Relaxed structures: Y3Ru

Films of Y3Ru with (100) faces were cut to different thicknesses. Each has the bulk's composition, and bare surfaces. The in-plane lattice was held at the bulk's, and all atoms relaxed.

Y3Ru (Pnma), relaxed in PBEsol (VASP):
{"group": "Pnma", "cell": {"a": 7.229, "b": 9.07, "c": 6.253}, "sites": [["Ru", "4c", 0.1145, 0.75, 0.9628], ["Y", "4c", 0.0426, 0.25, 0.6319], ["Y", "8d", 0.1763, 0.064, 0.1683]]}

The (100) surface of Y3Ru (Pnma), 3.6 Å film, relaxed in PBEsol (VASP):
8
Lattice="9.0694 0 0 0 6.2531 0 0 0 15.5489" pbc="T T F"
Y 0.019 0.002 6.204
Y 4.516 0.002 6.204
Ru 6.802 0.012 7.759
Y 6.802 2.953 7.765
Y 2.267 3.3 7.784
Ru 2.267 6.241 7.79
Y 4.554 6.251 9.344
Y 9.05 6.251 9.344

The (100) surface of Y3Ru (Pnma), 7.2 Å film, relaxed in PBEsol (VASP):
16
Lattice="9.0694 0 0 0 6.2531 0 0 0 19.1652" pbc="T T F"
Y 0 0.391 6.788
Y 4.535 0.391 6.788
Y 6.802 3.203 7.627
Y 2.267 3.832 7.627
Ru 2.267 0.125 8.554
Ru 6.802 0.657 8.554
Y 0.338 1.954 9.583
Y 4.197 1.954 9.583
Y 4.872 5.081 9.583
Y 8.732 5.081 9.583
Ru 6.802 3.251 10.611
Ru 2.267 3.783 10.611
Y 2.267 0.077 11.538
Y 6.802 0.705 11.538
Y 0 3.517 12.377
Y 4.534 3.517 12.377

The (100) surface of Y3Ru (Pnma), 10.8 Å film, relaxed in PBEsol (VASP):
24
Lattice="9.0694 0 0 0 6.2531 0 0 0 22.7816" pbc="T T F"
Y 0.121 0.791 6.815
Y 4.413 0.791 6.815
Y 6.802 3.312 7.556
Y 2.267 4.083 7.586
Ru 2.267 0.394 8.477
Ru 6.802 0.885 8.48
Y 5.083 5.278 9.477
Y 8.521 5.278 9.477
Y 0.462 2.135 9.942
Y 4.072 2.135 9.942
Ru 6.802 3.333 10.371
Y 2.267 5.38 11.108
Y 6.802 0.873 11.674
Ru 2.267 2.92 12.41
Y 4.997 4.118 12.84
Y 8.607 4.118 12.84
Y 0.548 0.975 13.305
Y 3.986 0.975 13.305
Ru 2.267 5.368 14.302
Ru 6.802 5.859 14.305
Y 6.802 2.17 15.195
Y 2.267 2.941 15.226
Y 4.656 5.462 15.967
Y 8.948 5.462 15.967
